Crystal record: Al2Ga3BN6 (P3m1)

Al2Ga3BN6 was built from AlB2N3 (P3m1; itself made from BN by substitution) by replacing 75% of the B by Ga in an ordered pattern.

Structure relaxed by PBEsol in a DFT program. Also run on that structure: the hybrid HSEsol. Relaxed separately: the machine-learned potential PET-OMat-S.

Computing times, on virtual CPUs of a shared Intel Xeon (Granite Rapids) server
Method | k-points | One run
PBEsol | 5×5×4 | 2 min on 1 CPU
HSEsol | 3×3×2 | 2.6 min on 1 CPU
PET-OMat-S | n/a | under 1 s on 1 CPU
One run is the wall time to compute the 24-atom cell from scratch, at fixed geometry with those k-points, plus any analysis of its bands, orbitals and charges, which differs between methods.

data_Al2Ga3BN6
_symmetry_space_group_name_H-M 'P3m1'
_symmetry_Int_Tables_number 156
_cell_length_a 6.102
_cell_length_b 6.102
_cell_length_c 7.45
_cell_angle_alpha 90
_cell_angle_beta 90
_cell_angle_gamma 120
loop_
_atom_site_label
_atom_site_fract_x
_atom_site_fract_y
_atom_site_fract_z
Ga1 0.171 0.342 0.0061
B1 0.6667 0.3333 0.9935
Ga2 0.3403 0.1701 0.3275
B2 0.3333 0.6667 0.3416
N1 0 0 0.9236
N2 0.5185 0.037 0.9181
N3 0.334 0.167 0.585
N4 0.3333 0.6667 0.5668
N5 0.1884 0.3769 0.265
N6 0.6667 0.3333 0.2075
Al1 0 0 0.6681
Al2 0.5009 0.0017 0.6645

Method | Band gap (eV) | Formation energy (eV/atom) | Volume per atom (Å³) | Bulk modulus (GPa)
PBEsol | 2.74 | −0.863 | 10.01 | 213
HSEsol | 4.03 | n/a | n/a | n/a
PET-OMat-S | n/a | −0.810 | 10.27 | 195

In PBEsol the gap is nearly direct in this ordered cell; the valence edge is mainly N p; the conduction edge is mainly N s and Ga s.

At 0 K, PBEsol finds no imaginary vibration at the zone centre. Its PBEsol energy of mixing from AlB2N3 and AlGa2N3 in the P3m1 structure is +48 meV/atom.